Cubic MnCoNiZn from first principles

This crystal was derived from MnCoNiAl (F-43m) by replacing Al by Zn.

Structure relaxed by r2SCAN in our DFT code. Also run on that structure: LDA+SOC (VASP). Relaxed separately: the hybrid HSE06 (our DFT code) and PBEsol (our DFT code).

Computing times, on virtual CPUs of a shared Intel Xeon server
Method | k-points | One run
r2SCAN (our DFT code) | 12×12×12 | 86 s on 1 CPU
r2SCAN (VASP) | 12×12×12 | not given
PBEsol (our DFT code) | 12×12×12 | 62 s on 1 CPU
LDA+SOC (VASP) | 12×12×12 | not given
MS-PBEl (VASP) | 12×12×12 | not given
r2SCAN+rVV10 (our DFT code) | 12×12×12 | 1.9 min on 1 CPU
HISS (our DFT code) | 10×10×10 | 53 s on 8 CPUs
HSE06 (our DFT code) | 10×10×10 | 51 s on 8 CPUs
RPA@PBEsol (VASP) | n/a | not given
PBEsol+DMFT (w2dynamics) | 18×18×18 | not given
One run is the wall time to compute the 4-atom cell from scratch, at fixed geometry with those k-points, plus any analysis of its bands, orbitals and charges, which differs between methods. The RPA's time for a cell covers about twenty starts of its program, on the primitive cell and several k-meshes, which count as one run. DMFT's k-points and times are for primitive cells, which can have fewer atoms, and one run covers its bands and all the iterations of its loop.

r2SCAN tends to overstate a metal's moments. The formation energy's elemental references include antiferromagnetic fcc Mn. HSE06 tends to make a metal's bands too wide and its moments too large, so a GGA is often nearer to measurement. The density of states is a broadened average over interpolated bands, and can be 20% or more from the value at the Fermi level itself. Bulk MnCoNiZn was computed with parallel spins. At its relaxed geometry under PBEsol, one antiparallel start ends about 50 meV per magnetic atom higher, and no other order was tried.

The crystal is cubic (F-43m). Its primitive cell in extended XYZ format, in Å:
4
Lattice="0 2.861 2.861 2.861 0 2.861 2.861 2.861 0" pbc="T T T"
Zn 2.861 2.861 2.861
Mn 0 0 0
Co 4.292 4.292 4.292
Ni 1.431 1.431 1.431

At 0 K, r2SCAN finds no imaginary vibration at the zone centre. The RPA's numerical error is about 5 meV per atom in a crystal with a clear gap and 15 in one without (40 in a magnetic metal), or at times three times that, so it doesn't resolve smaller differences. Its formation energies count from magnetic elements whose own energies can be 0.1 to 0.2 eV per atom off. In RPA@PBEsol (VASP), at the r2SCAN geometry and so with some strain energy, this crystal's formation energy from the elements is −0.107 eV/atom.

Property | Method and value
Formation energy (eV/atom) | r2SCAN gives −0.167, PBEsol gives −0.079
Spin moment per atom (μB) | r2SCAN gives 1.21, HSE06 gives 1.52, PBEsol gives 1.03, LDA+SOC gives 1.02
Volume per atom (Å³) | r2SCAN gives 11.71, PBEsol gives 11.24
Bulk modulus (GPa) | PBEsol gives 196
Density of states at E_F (states/eV per atom) | r2SCAN gives 0.65, HSE06 gives 0.48, PBEsol gives 0.50, LDA+SOC gives 0.57
Shear modulus (GPa) | PBEsol gives 83
Debye temperature from elasticity (K) | PBEsol gives 458
Highest phonon at Γ (cm⁻¹) | r2SCAN gives 273, PBEsol gives 271

It has no band gap in r2SCAN, and the states at the Fermi level are mainly Co d, Mn d and Ni d. It has none in HISS or HSE06 either. Dynamical mean-field theory (PBEsol+DMFT in w2dynamics; U = 7.3 eV and J = 0.88 eV on Co d; U = 6 eV and J = 0.76 eV on Mn d; U = 8.5 eV and J = 0.93 eV on Ni d) describes the paramagnet at 600 K. Such results depend on U and J. The paramagnet is a bad metal, in which d electrons of Mn scatter too strongly to form quasiparticles, so it has no mass enhancement. It has unscreened d moments of up to 3.4 μB.